Computed properties of WTlOBr4 (C2/m)

The starting structure is a calculated one, made by putting other elements into a structure from the Materials Project or the Crystallography Open Database and relaxing it with the learned potential PET-OMat.

How was it computed?
We optimised the atoms and lattice with plane-wave r2SCAN+rVV10 in our DFT code, keeping the symmetry. We then ran the hybrid HSE06 (our DFT code) on the result. For comparison we relaxed it with rVV10 (our DFT code).

Computing times, on virtual CPUs of a shared AMD EPYC server
Method | k-points | One run
r2SCAN+rVV10 (our DFT code) | 10×10×5 | 2 min on 1 CPU
rVV10 (our DFT code) | 10×10×5 | 77 s on 1 CPU
r2SCAN (our DFT code) | 10×10×5 | 78 s on 1 CPU
v2-sregTM (VASP) | 10×10×5 | not given
HSE06 (our DFT code) | 8×8×4 | 88 s on 6 CPUs
One run is the wall time to compute the 7-atom cell from scratch, at fixed geometry with those k-points, plus any analysis of its bands, orbitals and charges, which differs between methods.

The formation energy's elemental references include the Br2 molecule. HSE06 tends to make a metal's bands too wide and its moments too large, so a GGA is often nearer to measurement. The density of states is a broadened average over interpolated bands, and can be 20% or more from the value at the Fermi level itself. The k-mesh alone can make changes of about 3% in the density of states, so its trend here is hardly resolved.

Where are the atoms?
The crystal is monoclinic (C2/m). Its primitive cell in POSCAR format:
WTlOBr4
1.0
-3.7819 0 0
1.891 2.0339 -6.1598
0 -7.7743 -0.0041
O Br W Tl
1 4 1 1
Direct
0 0 0.5
0.6468 0.2937 0.8032
0.3532 0.7063 0.1968
0.6404 0.2808 0.3399
0.3596 0.7192 0.6601
0.5 0 0.5
0 0 0

What does the calculation predict?
Property | r2SCAN+rVV10 | HSE06 | rVV10
Formation energy (eV/atom) | −1.207 | n/a | −1.191
Volume per atom (Å³) | 25.88 | n/a | 26.54
Bulk modulus (GPa) | n/a | n/a | 33
Density of states at E_F (states/eV per atom) | 0.86 | 0.50 | 0.91
Shear modulus (GPa) | n/a | n/a | 19

It has no band gap in r2SCAN+rVV10, and the states at the Fermi level are mainly W d and Br p. It has none in HSE06 either.

What is known of its stability?
At 0 K, r2SCAN+rVV10 finds a vibration that is very soft or unstable, though rVV10 finds no imaginary vibration at the zone centre.